Crystal record: NbVW2 (C2/m)

NbVW2 was modelled from NbVW2 (P2/m; itself made from VW by substitution) by rearranging the V and Nb atoms into a pattern of space group C2/m.

How was it computed?
The geometry is from PBE (420 eV cutoff) under symmetry constraints. Values from the machine-learned potential SevenNet-l3i5 follow a separate relaxation.

Computing times, on virtual CPUs of a shared Intel Xeon (Granite Rapids) server
Method | k-points | One run
PBE | 5×5×5 | 2.9 min on 1 CPU
SevenNet-l3i5 | n/a | under 1 s on 1 CPU
One run is the wall time to compute the 16-atom cell from scratch, at fixed geometry with those k-points, plus any analysis of its bands, orbitals and charges, which differs between methods.

The density of states is a broadened average over interpolated bands, and can be 20% or more from the value at the Fermi level itself. The orbitals' densities at the program's own Fermi level add up to more than the PBE density of states. Two such values in three are over 10% too low, and some by half. The k-mesh alone can make changes of about 3% in the density of states, so its trend here is hardly resolved.

Where are the atoms?
data_NbVW2
_symmetry_space_group_name_H-M 'C2/m'
_symmetry_Int_Tables_number 12
_cell_length_a 10.502
_cell_length_b 8.957
_cell_length_c 6.923
_cell_angle_alpha 90
_cell_angle_beta 128.63
_cell_angle_gamma 90
loop_
_atom_site_label
_atom_site_fract_x
_atom_site_fract_y
_atom_site_fract_z
V1 0.377 0 0.2579
Nb1 0.1265 0 0.7502
Nb2 0 0.5 0
V2 0.2536 0 0.4998
Nb3 0 0 0
W1 0.1894 0.2483 0.1273
W2 0.0643 0.2546 0.3772

What does the calculation predict?
Property | Method and value
Formation energy (eV/atom) | PBE gives −0.041, SevenNet-l3i5 gives −0.054
Volume per atom (Å³) | PBE gives 15.90, SevenNet-l3i5 gives 15.92
Bulk modulus (GPa) | PBE gives 237, SevenNet-l3i5 gives 252
Density of states within 0.4 eV of E_F (states/eV per atom) | PBE gives 0.79
Shear modulus (GPa) | PBE gives 72, SevenNet-l3i5 gives 55

It has no band gap in PBE, and the states at the Fermi level are mainly V d and W d.

What is known of its stability?
At 0 K, PBE finds no imaginary vibration at the zone centre.